Computed properties of Sr2CaSe3 (P-3m1)

Sr2CaSe3 was built from Sr2CaO3 (P-3m1) by replacing O by Se.

Structure relaxed by r2SCAN in the program VASP. Also run on that structure: the hybrid HSE06 (VASP). Relaxed separately: PBEsol (VASP).

Computing times, on virtual CPUs of a shared Intel Xeon server
Method | k-points | One run
r2SCAN (VASP) | 7×7×3 | 2.2 min on 1 CPU
PBEsol (VASP) | 7×7×3 | 54 s on 1 CPU
OFR2 (VASP) | 7×7×3 | 96 s on 2 CPUs
SCAN (VASP) | 7×7×3 | 2.5 min on 2 CPUs
HSE06 (VASP) | 4×4×2 | 10 min on 2 CPUs
DD-RSH-CAM (VASP) | 4×4×2 | 4.5 min on 4 CPUs
One run is the wall time to compute the 6-atom cell from scratch, at fixed geometry with those k-points, plus any analysis of its bands, orbitals and charges, which differs between methods. One run of DD-RSH-CAM (VASP) leaves out the run for its permittivity.

For the thermal conductivity, force constants were fitted to randomly displaced supercells, with k-meshes of their own, for the phonons' Boltzmann equation with three-phonon, four-phonon and isotope scattering. The crystal is perfect, ordered and at its 0 K volume, and conduction and scattering by electrons are left out. With r2SCAN or PBEsol, half of about 90 measured crystals came within a fifth and nine in ten within a factor of 2, not counting the softest and most anharmonic, for which no value is given. Where no program gave Born charges under r2SCAN, PBEsol's were used, which in eleven tests changed a value by up to 4%. A random alloy can conduct several times less than an ordered one, and tens of times less if its masses differ widely. A learned potential lacks long-range dipole forces, and is typically 10 to 25% from DFT.

The crystal is trigonal (P-3m1). Its primitive cell in extended XYZ format, in Å:
6
Lattice="4.3609 0 0 -2.1805 3.7767 0 0 0 10.6883" pbc="T T T"
Se 0 0 5.344
Se 0 2.518 9.025
Se 2.18 1.259 1.663
Ca 0 0 0
Sr 0 2.518 3.507
Sr 2.18 1.259 7.182

Method | Band gap (eV) | Formation energy (eV/atom) | Volume per atom (Å³) | Mean lattice thermal conductivity at 300 K (W/(m K))
r2SCAN | 2.59 | −2.349 | 29.34 | 8.19
HSE06 | 3.06 | n/a | n/a | n/a
PBEsol | 1.95 | −2.054 | 28.33 | 7.75

In r2SCAN the gap is indirect; the valence edge is mainly Se p; the conduction edge is mainly Sr d and Ca d.

At 0 K, r2SCAN finds no imaginary vibration at the zone centre.